Orthorhombic ZnPInS4 from first principles

ZnPInS4 was modelled from ZnBiInS4 (Imma) by replacing Bi by P.

We optimised the atoms and lattice with plane-wave r2SCAN in our DFT code, keeping the symmetry. We then ran the hybrid HSE06 (VASP) on the result. For comparison we relaxed it with PBEsol (our DFT code).

Computing times, on virtual CPUs of a shared Intel Xeon server
Method | k-points | One run
r2SCAN (our DFT code) | 5×5×5 | 2 min on 1 CPU
PBEsol (our DFT code) | 5×5×5 | 63 s on 1 CPU
DD-r2SCANH (our DFT code) | 3×3×3 | 86 s on 2 CPUs
HSE06 (VASP) | 3×3×3 | not given
One run is the wall time to compute the 14-atom cell from scratch, at fixed geometry with those k-points, plus any analysis of its bands, orbitals and charges, which differs between methods. One run of DD-r2SCANH (our DFT code) leaves out the run for its permittivity.

A machine-learned potential finds that this structure, once disturbed, distorts and gains at least 40 meV per atom. The formation energy's elemental references include orthorhombic P and the S8 molecule.

Property | r2SCAN | HSE06 | PBEsol
Band gap (eV) | 0.91 | 1.35 | 0.62
Formation energy (eV/atom) | −0.463 | n/a | −0.400
Volume per atom (Å³) | 20.19 | n/a | 19.70
Bulk modulus (GPa) | n/a | n/a | 78
Harmonic-mean electron mass (m_e) | 0.263 | n/a | 0.249
Harmonic-mean hole mass (m_e) | 0.69 | n/a | 0.68

In r2SCAN the gap is indirect; the valence edge is mainly S p and P s.

At 0 K, PBEsol finds it unstable, with imaginary vibration at the zone centre (down to 148i cm⁻¹).

The crystal is orthorhombic (Imma). Its primitive cell in extended XYZ format, in Å:
14
Lattice="-3.6393 3.7198 5.2202 3.6393 -3.7198 5.2202 3.6393 3.7198 -5.2202" pbc="T T T"
S 3.639 -0.128 2.597
S 0 3.848 2.623
S 0 0.128 7.817
S 3.639 3.591 -2.597
S 1.79 5.58 0.119
S 1.849 -1.86 5.101
S 1.849 1.86 5.339
S 1.79 1.86 -0.119
Zn 3.639 1.86 1.309
Zn 0 1.86 3.911
In 0 3.72 0
In 0 0 0
P 1.82 -1.86 2.61
P 1.82 1.86 -2.61